Computed properties of UCu2 (Cmcm)

UCu2 was derived from UPt2 (Cmcm) by replacing Pt by Cu.

The geometry is from PBEsol (420 eV cutoff) under symmetry constraints. Values from the hybrid HSE06 follow a separate relaxation.

Computing times, on virtual CPUs of a shared Intel Xeon server
Method | k-points | One run
PBEsol | 11×11×7 | 87 s on 4 CPUs
HSE06 | 9×9×6 | 8.7 min on 16 CPUs
One run is the wall time to compute the 6-atom cell from scratch, at fixed geometry with those k-points, plus any analysis of its bands, orbitals and charges, which differs between methods.

A machine-learned potential finds that this structure, once disturbed, distorts and gains at least 69 meV per atom. In compounds of U, Np and Pu the orbital moment opposes the spin and is usually the larger, so a spin moment doesn't compare with a measured moment. Several 5f metals to which DFT gives moments, such as δ-Pu and UAl2, really have no magnetic order. Spin-orbit coupling is strong in a 5f shell, and a method leaves it out unless its name or settings say otherwise. Spin-orbit coupling splits 5f bands by about 1 eV, so the gaps, masses and densities of states of a method without it are rough. PBEsol: Without a Hubbard U, the 5f levels lie too near the Fermi level, and PBEsol's volumes for magnetic 5f compounds are typically 4 to 5% below the measured ones. HSE06: A partly filled 5f shell can settle in one of several states, which need not be the lowest, nor the same in every cell. HSE06 tends to make a metal's bands too wide and its moments too large, so a GGA is often nearer to measurement. The density of states is a broadened average over interpolated bands, and can be 20% or more from the value at the Fermi level itself. The spins were started parallel, and another order may lie lower.

{"space_group": "Cmcm (No. 63)", "abc_angstrom": [3.937, 10.068, 4.808], "angles": [90, 90, 90], "sites": [["Cu", "4a", 0, 0, 0], ["Cu", "4c", 0, 0.428, 0.25], ["U", "4c", 0, 0.7149, 0.25]]}

At 0 K, the machine-learned potential SevenNet-0 finds it unstable, with imaginary vibration in a supercell of 48 atoms (down to 35i cm⁻¹). In PBEsol it is unstable against its elements.

Property | PBEsol | HSE06
Formation energy (eV/atom) | 0.303 | n/a
Spin moment per atom (μB) | 0.81 | 1.14
Volume per atom (Å³) | 15.88 | n/a
Density of states at E_F (states/eV per atom) | 1.69 | 0.57

It has no band gap in PBEsol, and the states at the Fermi level are mainly U f. It has none in HSE06 either.